Computed properties of WTiSi2 (Pmn21)

The starting structure is that of TiSi (Pnma), with half of the Ti replaced by W in one ordered arrangement.

Structure relaxed by r2SCAN in the program VASP. Also run on that structure: rev-vdW-DF2 (VASP). Relaxed separately: PBEsol (Quantum ESPRESSO) and the machine-learned potential MACE-MPA-0.

Computing times, on virtual CPUs of a shared Intel Xeon server
Method | k-points | One run
r2SCAN (VASP) | 9×6×8 | not given
r2SCAN (GPAW) | 9×6×8 | 3.2 min on 8 CPUs
PBEsol (Quantum ESPRESSO) | 9×6×8 | not given
rev-vdW-DF2 (VASP) | 9×6×8 | not given
MACE-MPA-0 | n/a | under 1 s on 1 CPU
One run is the wall time to compute the 8-atom cell from scratch, at fixed geometry with those k-points, plus any analysis of its bands, orbitals and charges, which differs between methods.

The density of states is a broadened average over interpolated bands, and can be 20% or more from the value at the Fermi level itself.

Property | r2SCAN | PBEsol | MACE-MPA-0 | rev-vdW-DF2
Formation energy (eV/atom) | −0.380 | −0.458 | −0.382 | n/a
Volume per atom (Å³) | 14.44 | 14.24 | 14.36 | n/a
Bulk modulus (GPa) | n/a | n/a | 173 | n/a
Density of states at E_F (states/eV per atom) | 0.41 | 0.48 | n/a | 0.48

It has no band gap in r2SCAN, and the states at the Fermi level are mainly W d and Ti d.

At 0 K, MACE-MPA-0 finds it unstable, with imaginary vibration in a supercell of 64 atoms (down to 80i cm⁻¹).

The crystal is orthorhombic (Pmn21). Its primitive cell in POSCAR format:
WTiSi2
1.0
3.9813 0 0
0 6.0262 0
0 0 4.814
Si Ti W
4 2 2
Direct
0 0.1956 0.8526
0.5 0.2798 0.1482
0.5 0.8044 0.3526
0 0.7202 0.6482
0.5 0.4286 0.6423
0 0.5714 0.1423
0 0.0719 0.3569
0.5 0.9281 0.8569